Relaxed structures: Sn2SbCl

In Sn2SbCl, one Cl atom in 7 was replaced by O, S or Br. All runs used one cell of 28 atoms, in which the atoms and the lattice relaxed.

Sn2SbCl (R-3m), relaxed in PBE (VASP):
{"group": "R-3m", "cell": {"a": 4.486, "c": 21.262}, "sites": [["Cl", "3a", 0, 0, 0], ["Sb", "3b", 0, 0, 0.5], ["Sn", "6c", 0, 0, 0.2448]]}

O substituting for Cl in Sn2SbCl (R-3m), 1 in 7, relaxed in PBE (VASP):
28
Lattice="-2.1737 6.4695 -7.0997 -4.3688 -5.255 -7.169 -6.6828 1.3615 7.2186" pbc="T T T"
Sn -6.51 1.164 -9.043
Cl -4.374 2.169 -6.962
Cl -8.661 2.318 -6.98
Cl -6.428 -1.558 -6.939
O -4.513 -4.734 -6.291
Sn -2.345 4.859 -5.991
Sn -6.296 -3.862 -5.316
Sn -8.821 0.043 -5.3
Sn -11.497 3.931 -5.337
Sn -6.666 3.981 -5.262
Sn -4.356 0.037 -5.24
Sb -11.125 1.164 -3.694
Sb -8.876 5.126 -3.582
Sb -4.336 5.079 -3.573
Sb -8.781 -2.681 -3.523
Sb -6.618 1.21 -3.516
Sb -2.169 1.151 -3.491
Sb -4.325 -2.614 -3.246
Sn -8.92 2.571 -2.079
Sn -11.019 -1.317 -2.02
Sn -4.364 2.545 -1.963
Sn -6.616 6.409 -2.034
Sn -1.972 -1.311 -1.89
Sn -6.676 -1.289 -1.841
Cl -4.348 -0.088 0.235
Cl -6.641 3.667 0.232
Cl -9.094 -0.055 0.258
Sn -6.621 1.498 1.893

S substituting for Cl in Sn2SbCl (R-3m), 1 in 7, relaxed in PBE (VASP):
{"group": "R-3", "cell": {"a": 11.802, "c": 20.993}, "sites": [["Cl", "18f", 0.0472, 0.8054, 0.6664], ["S", "3a", 0, 0, 0], ["Sb", "3b", 0, 0, 0.5], ["Sb", "18f", 0.0438, 0.8067, 0.1699], ["Sn", "6c", 0, 0, 0.2484], ["Sn", "18f", 0.0378, 0.8201, 0.9149], ["Sn", "18f", 0.0457, 0.8055, 0.4223]]}

Br substituting for Cl in Sn2SbCl (R-3m), 1 in 7, relaxed in PBE (VASP):
{"group": "R-3", "cell": {"a": 11.831, "c": 21.584}, "sites": [["Br", "3a", 0, 0, 0], ["Cl", "18f", 0.0462, 0.2381, 0.6669], ["Sb", "3b", 0, 0, 0.5], ["Sb", "18f", 0.0501, 0.2384, 0.1656], ["Sn", "6c", 0, 0, 0.2434], ["Sn", "18f", 0.0476, 0.2375, 0.422], ["Sn", "18f", 0.0504, 0.2429, 0.9104]]}
